Relaxed structures: PdAu

The outermost plane of Pd on both faces of a (11-20) film of PdAu was replaced by Ni, Ag or Pt. The film has 10 atoms in its cell. They relaxed, at the in-plane lattice that an earlier step gave it.

A (11-20) film of PdAu, about 7 Å thick ({110} on the underlying cubic axes), relaxed in PBE (GPAW):
10
Lattice="4.9331 -0.0012 0 -1.6712 4.6857 0 0 0 18.7445" pbc="T T F"
Au -0.836 2.343 6.502
Pd 2.467 -0.001 6.636
Au 0 0 7.856
Pd 1.631 2.342 7.909
Pd 2.467 -0.001 9.372
Au -0.836 2.343 9.372
Pd 1.631 2.342 10.836
Au 0 0 10.888
Pd 2.467 -0.001 12.108
Au -0.836 2.343 12.243

A (11-20) film of PdAu, about 7 Å thick ({110} on the underlying cubic axes), with Ni for the outermost Pd, spin-polarized, relaxed in PBE (GPAW):
10
Lattice="4.9331 -0.0012 0 -1.6712 4.6857 0 0 0 18.6758" pbc="T T F"
Au -0.836 2.343 6.461
Ni 2.467 -0.001 6.836
Au 0 0 7.754
Pd 1.631 2.342 7.803
Pd 2.467 -0.001 9.338
Au -0.836 2.343 9.338
Au 0 0 10.922
Pd 1.631 2.342 10.873
Ni 2.467 -0.001 11.84
Au -0.836 2.343 12.215

A (11-20) film of PdAu, about 7 Å thick ({110} on the underlying cubic axes), with Ag for the outermost Pd, relaxed in PBE (GPAW):
10
Lattice="4.9331 -0.0012 0 -1.6712 4.6857 0 0 0 18.6758" pbc="T T F"
Ag 2.467 -0.001 6.421
Au -0.836 2.343 6.449
Au 0 0 7.816
Pd 1.631 2.342 7.866
Pd 2.467 -0.001 9.338
Au -0.836 2.343 9.338
Pd 1.631 2.342 10.81
Au 0 0 10.86
Au -0.836 2.343 12.227
Ag 2.467 -0.001 12.255

A (11-20) film of PdAu, about 7 Å thick ({110} on the underlying cubic axes), with Pt for the outermost Pd, relaxed in PBE (GPAW):
10
Lattice="4.9331 -0.0012 0 -1.6712 4.6857 0 0 0 18.6758" pbc="T T F"
Au -0.836 2.343 6.429
Pt 2.467 -0.001 6.664
Au 0 0 7.818
Pd 1.631 2.342 7.841
Pd 2.467 -0.001 9.338
Au -0.836 2.343 9.338
Pd 1.631 2.342 10.835
Au 0 0 10.858
Pt 2.467 -0.001 12.012
Au -0.836 2.343 12.247
